Relaxed structures: Co4HfZrSi4

Shear strain was applied to Co4HfZrSi4 between [001] and [100]. The strain is the decrease of the right angle between them, in hundredths of a radian. Indices refer to the conventional cell of the ordered crystal (Cmmm). On the tetragonal axes of the simpler crystal in which Zr and Hf aren't told apart, [001] is of the type <110> and [100] is of the type <110>. Only the atoms relaxed in the strained cells.

Co4HfZrSi4 (Cmmm), +2.25% shear strain between [001] and [100], relaxed in PBEsol (VASP):
{"group": "C2/m", "cell": {"a": 5.229, "b": 9.552, "c": 5.228, "beta": 91.29}, "sites": [["Co", "8j", 0.2499, 0.2482, 0.2495], ["Hf", "2a", 0, 0, 0], ["Si", "4g", 0, 0.3784, 0], ["Si", "4h", 0, 0.122, 0.5], ["Zr", "2d", 0, 0.5, 0.5]]}

Co4HfZrSi4 (Cmmm), +4.5% shear strain between [001] and [100], relaxed in PBEsol (VASP):
{"group": "C2/m", "cell": {"a": 5.23, "b": 9.552, "c": 5.229, "beta": 92.58}, "sites": [["Co", "8j", 0.2498, 0.2465, 0.2495], ["Hf", "2a", 0, 0, 0], ["Si", "4g", 0, 0.3784, 0], ["Si", "4h", 0, 0.122, 0.5], ["Zr", "2d", 0, 0.5, 0.5]]}

Co4HfZrSi4 (Cmmm), +6.75% shear strain between [001] and [100], relaxed in PBEsol (VASP):
{"group": "C2/m", "cell": {"a": 5.231, "b": 9.552, "c": 5.231, "beta": 93.87}, "sites": [["Co", "8j", 0.2496, 0.2447, 0.2495], ["Hf", "2a", 0, 0, 0], ["Si", "4g", 0, 0.3785, 0], ["Si", "4h", 0, 0.1219, 0.5], ["Zr", "2d", 0, 0.5, 0.5]]}
